Relaxed structures: BaO4Br2

In BaO4Br2, a fraction x of the Br atoms was replaced by I. Every composition used one cell of 14 atoms with 4 of these sites, and the atoms and the lattice relaxed.

BaO4Br2 (Ccce), relaxed in r2SCAN (our DFT code):
{"group": "Ccce", "origin": 2, "cell": {"a": 6.411, "b": 13.459, "c": 6.276}, "sites": [["Ba", "4a", 0, 0.25, 0.25], ["Br", "8f", 0, 0.0702, 0.75], ["O", "16i", 0.1593, 0.1453, 0.5966]]}

BaO4Br2 (Ccce), relaxed in PBEsol (our DFT code):
{"group": "Ccce", "origin": 2, "cell": {"a": 6.347, "b": 13.438, "c": 6.202}, "sites": [["Ba", "4a", 0, 0.25, 0.25], ["Br", "8f", 0, 0.0701, 0.75], ["O", "16i", 0.1616, 0.1452, 0.5942]]}

BaO4Br2 (Ccce), relaxed in r2SCAN+D3(BJ)-ATM (our DFT code):
{"group": "Ccce", "origin": 2, "cell": {"a": 6.387, "b": 13.223, "c": 6.244}, "sites": [["Ba", "4a", 0, 0.25, 0.25], ["Br", "8f", 0, 0.0668, 0.75], ["O", "16i", 0.1604, 0.1433, 0.5968]]}

BaO4Br2 (Ccce), relaxed in vdW-DF-C09 (SIESTA):
{"group": "Ccce", "origin": 2, "cell": {"a": 6.364, "b": 12.622, "c": 6.279}, "sites": [["Ba", "4a", 0, 0.25, 0.25], ["Br", "8f", 0, 0.0596, 0.75], ["O", "16i", 0.1685, 0.1395, 0.5896]]}

Ba2O8IBr3 (C2), relaxed in PBEsol (our DFT code):
{"group": "C2", "cell": {"a": 6.381, "b": 13.679, "c": 6.179, "beta": 90.53}, "sites": [["Ba", "2a", 0, 0.4991, 0], ["Ba", "2b", 0, 0.0016, 0.5], ["Br", "2a", 0, 0.1763, 0], ["Br", "2a", 0, 0.8214, 0], ["Br", "2b", 0, 0.322, 0.5], ["I", "2b", 0, 0.6884, 0.5], ["O", "4c", 0.16, 0.8956, 0.8454], ["O", "4c", 0.1621, 0.1024, 0.1561], ["O", "4c", 0.1653, 0.3954, 0.6539], ["O", "4c", 0.1657, 0.6022, 0.3383]]}

BaO4IBr (Aea2), relaxed in PBEsol (our DFT code):
{"group": "Aea2", "cell": {"a": 6.155, "b": 6.402, "c": 13.888}, "sites": [["Ba", "4a", 0, 0, 0.5004], ["Br", "4a", 0, 0, 0.8227], ["I", "4a", 0, 0, 0.1855], ["O", "8b", 0.1533, 0.3365, 0.3954], ["O", "8b", 0.1618, 0.1662, 0.1003]]}

BaO4IBr (Aea2), relaxed in r2SCAN+D3(BJ)-ATM (our DFT code):
{"group": "Aea2", "cell": {"a": 6.229, "b": 6.454, "c": 13.865}, "sites": [["Ba", "4a", 0, 0, 0.5003], ["Br", "4a", 0, 0, 0.8233], ["I", "4a", 0, 0, 0.185], ["O", "8b", 0.1513, 0.3385, 0.3958], ["O", "8b", 0.1592, 0.1639, 0.1]]}

BaO4IBr (Aea2), relaxed in vdW-DF-C09 (SIESTA) (doubtful: it relaxed to a cell whose proportions differ from the given one's by over 8%):
{"group": "Aea2", "cell": {"a": 6.289, "b": 6.45, "c": 13.122}, "sites": [["Ba", "4a", 0, 0, 0.5011], ["Br", "4a", 0, 0, 0.8148], ["I", "4a", 0, 0, 0.1935], ["O", "8b", 0.1564, 0.3288, 0.3912], ["O", "8b", 0.1701, 0.1752, 0.1041]]}

Ba2O8I3Br (C2), relaxed in PBEsol (our DFT code):
{"group": "C2", "cell": {"a": 6.441, "b": 14.126, "c": 6.12, "beta": 90.79}, "sites": [["Ba", "2a", 0, 0.4988, 0], ["Ba", "2b", 0, 0.0012, 0.5], ["Br", "2b", 0, 0.3262, 0.5], ["I", "2a", 0, 0.1824, 0], ["I", "2a", 0, 0.8144, 0], ["I", "2b", 0, 0.6852, 0.5], ["O", "4c", 0.1637, 0.3977, 0.6552], ["O", "4c", 0.1638, 0.6014, 0.3384], ["O", "4c", 0.1664, 0.898, 0.8405], ["O", "4c", 0.1696, 0.0988, 0.1605]]}

BaO4I2 (Ccce), relaxed in PBEsol (our DFT code):
{"group": "Ccce", "origin": 2, "cell": {"a": 6.475, "b": 14.326, "c": 6.093}, "sites": [["Ba", "4a", 0, 0.25, 0.25], ["I", "8f", 0, 0.0675, 0.75], ["O", "16i", 0.1667, 0.1498, 0.5889]]}

BaO4I2 (Ccce), relaxed in r2SCAN+D3(BJ)-ATM (our DFT code):
{"group": "Ccce", "origin": 2, "cell": {"a": 6.535, "b": 14.418, "c": 6.194}, "sites": [["Ba", "4a", 0, 0.25, 0.25], ["I", "8f", 0, 0.0703, 0.75], ["O", "16i", 0.1643, 0.1515, 0.5915]]}

BaO4I2 (Ccce), relaxed in vdW-DF-C09 (SIESTA) (doubtful: it relaxed to a cell whose proportions differ from the given one's by over 8%):
{"group": "Ccce", "origin": 2, "cell": {"a": 6.549, "b": 13.581, "c": 6.284}, "sites": [["Ba", "4a", 0, 0.25, 0.25], ["I", "8f", 0, 0.062, 0.75], ["O", "16i", 0.1766, 0.1473, 0.5817]]}
